Relaxed structures: HfS2

Sheets with different numbers of (0001) layers were taken from layered HfS2, stacked as in the bulk. Each sheet stands free in vacuum, and its atoms and in-plane lattice relaxed.

A sheet of HfS2 (P-3m1), 4 layers, relaxed in r2SCAN+D3(BJ) (VASP):
12
Lattice="3.6211 0 0 -1.8105 3.136 0 0 0 33.1749" pbc="T T F"
S 1.811 1.045 6.312
Hf 0 0 7.748
S 0 2.091 9.182
S 1.811 1.045 12.211
Hf 0 0 13.645
S 0 2.091 15.078
S 1.811 1.045 18.097
Hf 0 0 19.53
S 0 2.091 20.964
S 1.811 1.045 23.993
Hf 0 0 25.427
S 0 2.091 26.863
